Relaxed structures: SrMn2P2

Films of SrMn2P2 with (11-20) faces were cut to different thicknesses. Each has the bulk's composition, and bare surfaces. Indices refer to the conventional cell of the ordered crystal (P-3m1). The in-plane lattice was held at the bulk's, and all atoms relaxed.

SrMn2P2 (P-3m1), spin-polarized, relaxed in PBEsol (VASP):
{"group": "P-3m1", "cell": {"a": 3.772, "c": 7.053}, "sites": [["Mn", "2d", "1/3", "2/3", 0.611], ["P", "2d", "1/3", "2/3", 0.2953], ["Sr", "1a", 0, 0, 0]]}

The (11-20) surface of SrMn2P2 (P-3m1), 3.8 Å film, spin-polarized, relaxed in PBEsol (VASP):
10
Lattice="7.053 0 0 0 6.533 0 0 0 14.8849" pbc="T T F"
Sr 0 3.267 6.311
P 5.061 1.09 6.441
P 1.992 5.443 6.441
Mn 2.762 0.982 6.696
Mn 4.291 5.551 6.696
Mn 4.291 2.285 8.189
Mn 2.762 4.248 8.189
P 1.992 2.177 8.444
P 5.061 4.356 8.444
Sr 0 0 8.574

The (11-20) surface of SrMn2P2 (P-3m1), 5.7 Å film, spin-polarized, relaxed in PBEsol (VASP):
15
Lattice="7.053 0 0 0 6.533 0 0 0 16.7699" pbc="T T F"
Sr 0 3.267 6.232
P 4.939 1.198 6.458
P 2.114 5.335 6.458
Mn 2.721 0.9 6.915
Mn 4.332 5.633 6.915
Sr 0 0 8.385
Mn 4.257 2.153 8.385
P 1.885 2.384 8.385
P 5.168 4.149 8.385
Mn 2.796 4.38 8.385
Mn 2.721 0.9 9.855
Mn 4.332 5.633 9.855
P 4.939 1.198 10.312
P 2.114 5.335 10.312
Sr 0 3.267 10.538

The (11-20) surface of SrMn2P2 (P-3m1), 7.5 Å film, spin-polarized, relaxed in PBEsol (VASP):
20
Lattice="7.053 0 0 0 6.533 0 0 0 18.6548" pbc="T T F"
Sr 0 3.267 6.303
P 4.984 1.175 6.494
P 2.069 5.358 6.494
Mn 2.77 0.935 6.771
Mn 4.283 5.598 6.771
Sr 0 0 8.31
P 2.024 2.241 8.421
Mn 4.292 2.183 8.427
P 5.029 4.293 8.421
Mn 2.761 4.35 8.427
P 5.029 1.026 10.233
Mn 2.761 1.084 10.228
Mn 4.292 5.449 10.228
P 2.024 5.507 10.233
Sr 0 3.267 10.344
Mn 4.283 2.332 11.884
Mn 2.77 4.201 11.884
P 2.069 2.091 12.161
P 4.984 4.442 12.161
Sr 0 0 12.351
